Relaxed structures: Sc2Ni2SnTe

Films of Sc2Ni2SnTe with (11-20) faces were cut to different thicknesses. Each has the bulk's composition, and bare surfaces. Indices refer to the conventional cell of the ordered crystal (R3m). The in-plane lattice was held at the bulk's, and all atoms relaxed.

The (11-20) surface of Sc2Ni2SnTe (R3m), 4.3 Å film, relaxed in PBEsol (VASP):
12
Lattice="7.4122 0.0001 0 -2.4724 6.9903 0 0 0 15.1406" pbc="T T F"
Sn -1.232 3.517 6.303
Te 1.275 6.94 6.438
Ni 6.155 0.898 6.613
Sc 1.138 1.712 6.631
Ni 1.209 4.378 6.722
Sc 3.802 5.272 6.698
Ni 2.446 0.883 8.418
Sc 5.038 1.777 8.443
Ni 4.919 4.393 8.527
Sc -0.098 5.208 8.51
Te 2.511 3.445 8.702
Sn 0.004 0.022 8.838

The (11-20) surface of Sc2Ni2SnTe (R3m), 6.4 Å film, relaxed in PBEsol (VASP):
18
Lattice="7.4122 0.0001 0 -2.4724 6.9903 0 0 0 17.2812" pbc="T T F"
Sn -1.224 3.504 6.334
Sc 1.161 1.763 6.538
Sc 3.745 5.243 6.543
Te 1.224 6.981 6.463
Ni 6.163 0.899 6.622
Ni 1.236 4.358 6.689
Ni 2.459 0.909 8.641
Sc 5.037 1.739 8.641
Te 2.529 3.462 8.641
Ni 4.888 4.384 8.641
Sc -0.041 5.206 8.641
Sn -2.437 6.959 8.641
Ni 1.236 4.358 10.592
Ni 6.163 0.899 10.659
Sc 1.161 1.763 10.743
Sc 3.745 5.243 10.738
Te 1.224 6.981 10.818
Sn -1.224 3.504 10.947

The (11-20) surface of Sc2Ni2SnTe (R3m), 8.6 Å film, relaxed in PBEsol (VASP):
24
Lattice="7.4122 0.0001 0 -2.4724 6.9903 0 0 0 19.4218" pbc="T T F"
Sn -1.233 3.511 6.319
Te 1.22 6.982 6.476
Ni 6.167 0.895 6.613
Sc 1.142 1.76 6.574
Sc 3.748 5.249 6.556
Ni 1.213 4.364 6.732
Sc 5.041 1.757 8.586
Ni 4.915 4.371 8.627
Sc -0.066 5.209 8.642
Sn -2.461 6.965 8.645
Ni 2.482 0.892 8.65
Te 2.529 3.483 8.668
Ni 6.151 0.876 10.795
Sc 1.17 1.714 10.78
Sn -1.225 3.47 10.776
Ni 1.246 4.387 10.772
Sc 3.805 5.252 10.836
Te 1.293 6.978 10.754
Ni 2.449 0.868 12.69
Ni 4.931 4.39 12.808
Sc -0.094 5.255 12.847
Sc 4.984 1.754 12.866
Te 2.456 3.487 12.945
Sn 0.003 0.016 13.103
